Relaxed structures: Pd2AgSb

In Pd2AgSb, every Sb atom was replaced by Zn or As. Each began in the structure of Pd2AgSb, and the atoms and the lattice relaxed within its symmetry.

Pd2AgSb (Fm-3m), relaxed in GAM (VASP):
{"group": "Fm-3m", "cell": {"a": 6.572}, "sites": [["Ag", "4a", 0, 0, 0], ["Pd", "8c", 0.25, 0.25, 0.25], ["Sb", "4b", 0, 0, 0.5]]}

Pd2AgSb (Fm-3m), relaxed in rVV10 (Quantum ESPRESSO):
{"group": "Fm-3m", "cell": {"a": 6.599}, "sites": [["Ag", "4a", 0, 0, 0], ["Pd", "8c", 0.25, 0.25, 0.25], ["Sb", "4b", 0, 0, 0.5]]}

Pd2AgSb (Fm-3m), relaxed in r2SCAN+rVV10 (VASP):
{"group": "Fm-3m", "cell": {"a": 6.472}, "sites": [["Ag", "4a", 0, 0, 0], ["Pd", "8c", 0.25, 0.25, 0.25], ["Sb", "4b", 0, 0, 0.5]]}

Pd2AgSb (Fm-3m), relaxed in HSE06 (our DFT code):
{"group": "Fm-3m", "cell": {"a": 6.479}, "sites": [["Ag", "4a", 0, 0, 0], ["Pd", "8c", 0.25, 0.25, 0.25], ["Sb", "4b", 0, 0, 0.5]]}

Pd2AgSb (Fm-3m), relaxed in HISS (our DFT code):
{"group": "Fm-3m", "cell": {"a": 6.463}, "sites": [["Ag", "4a", 0, 0, 0], ["Pd", "8c", 0.25, 0.25, 0.25], ["Sb", "4b", 0, 0, 0.5]]}

Pd2AgZn (Fm-3m), relaxed in GAM (VASP):
{"group": "Fm-3m", "cell": {"a": 6.391}, "sites": [["Ag", "4a", 0, 0, 0], ["Pd", "8c", 0.25, 0.25, 0.25], ["Zn", "4b", 0, 0, 0.5]]}

Pd2AgZn (Fm-3m), relaxed in rVV10 (Quantum ESPRESSO):
{"group": "Fm-3m", "cell": {"a": 6.317}, "sites": [["Ag", "4a", 0, 0, 0], ["Pd", "8c", 0.25, 0.25, 0.25], ["Zn", "4b", 0, 0, 0.5]]}

Pd2AgAs (Fm-3m), unstable to distortion according to a learned potential, relaxed in PBEsol (our DFT code):
{"group": "Fm-3m", "cell": {"a": 6.273}, "sites": [["Ag", "4a", 0, 0, 0], ["As", "4b", 0, 0, 0.5], ["Pd", "8c", 0.25, 0.25, 0.25]]}

Pd2AgAs (Fm-3m), unstable to distortion according to a learned potential, relaxed in GAM (VASP):
{"group": "Fm-3m", "cell": {"a": 6.435}, "sites": [["Ag", "4a", 0, 0, 0], ["As", "4b", 0, 0, 0.5], ["Pd", "8c", 0.25, 0.25, 0.25]]}

Pd2AgAs (Fm-3m), unstable to distortion according to a learned potential, relaxed in rVV10 (Quantum ESPRESSO):
{"group": "Fm-3m", "cell": {"a": 6.432}, "sites": [["Ag", "4a", 0, 0, 0], ["As", "4b", 0, 0, 0.5], ["Pd", "8c", 0.25, 0.25, 0.25]]}

Pd2AgAs (Fm-3m), unstable to distortion according to a learned potential, relaxed in r2SCAN+rVV10 (VASP):
{"group": "Fm-3m", "cell": {"a": 6.312}, "sites": [["Ag", "4a", 0, 0, 0], ["As", "4b", 0, 0, 0.5], ["Pd", "8c", 0.25, 0.25, 0.25]]}

Pd2AgAs (Fm-3m), unstable to distortion according to a learned potential, relaxed in HSE06 (our DFT code):
{"group": "Fm-3m", "cell": {"a": 6.322}, "sites": [["Ag", "4a", 0, 0, 0], ["As", "4b", 0, 0, 0.5], ["Pd", "8c", 0.25, 0.25, 0.25]]}

Pd2AgAs (Fm-3m), unstable to distortion according to a learned potential, relaxed in HISS (our DFT code):
{"group": "Fm-3m", "cell": {"a": 6.31}, "sites": [["Ag", "4a", 0, 0, 0], ["As", "4b", 0, 0, 0.5], ["Pd", "8c", 0.25, 0.25, 0.25]]}

Pd2AgAs (Fm-3m), held on the lattice of Pd2AgSb, relaxed in r2SCAN (our DFT code):
{"group": "Fm-3m", "cell": {"a": 6.496}, "sites": [["Ag", "4a", 0, 0, 0], ["As", "4b", 0, 0, 0.5], ["Pd", "8c", 0.25, 0.25, 0.25]]}

Pd2AgAs (Fm-3m), held on the lattice of Pd2AgSb, relaxed in PBEsol (our DFT code):
{"group": "Fm-3m", "cell": {"a": 6.439}, "sites": [["Ag", "4a", 0, 0, 0], ["As", "4b", 0, 0, 0.5], ["Pd", "8c", 0.25, 0.25, 0.25]]}

Pd2AgAs (Fm-3m), held on the lattice of Pd2AgSb, relaxed in GAM (VASP):
{"group": "Fm-3m", "cell": {"a": 6.572}, "sites": [["Ag", "4a", 0, 0, 0], ["As", "4b", 0, 0, 0.5], ["Pd", "8c", 0.25, 0.25, 0.25]]}

Pd2AgAs (Fm-3m), held on the lattice of Pd2AgSb, relaxed in rVV10 (Quantum ESPRESSO):
{"group": "Fm-3m", "cell": {"a": 6.599}, "sites": [["Ag", "4a", 0, 0, 0], ["As", "4b", 0, 0, 0.5], ["Pd", "8c", 0.25, 0.25, 0.25]]}

Pd2AgAs (Fm-3m), held on the lattice of Pd2AgSb, relaxed in r2SCAN+rVV10 (VASP):
{"group": "Fm-3m", "cell": {"a": 6.472}, "sites": [["Ag", "4a", 0, 0, 0], ["As", "4b", 0, 0, 0.5], ["Pd", "8c", 0.25, 0.25, 0.25]]}

Pd2AgAs (Fm-3m), held on the lattice of Pd2AgSb, relaxed in HSE06 (our DFT code):
{"group": "Fm-3m", "cell": {"a": 6.479}, "sites": [["Ag", "4a", 0, 0, 0], ["As", "4b", 0, 0, 0.5], ["Pd", "8c", 0.25, 0.25, 0.25]]}

Pd2AgAs (Fm-3m), held on the lattice of Pd2AgSb, relaxed in HISS (our DFT code):
{"group": "Fm-3m", "cell": {"a": 6.463}, "sites": [["Ag", "4a", 0, 0, 0], ["As", "4b", 0, 0, 0.5], ["Pd", "8c", 0.25, 0.25, 0.25]]}
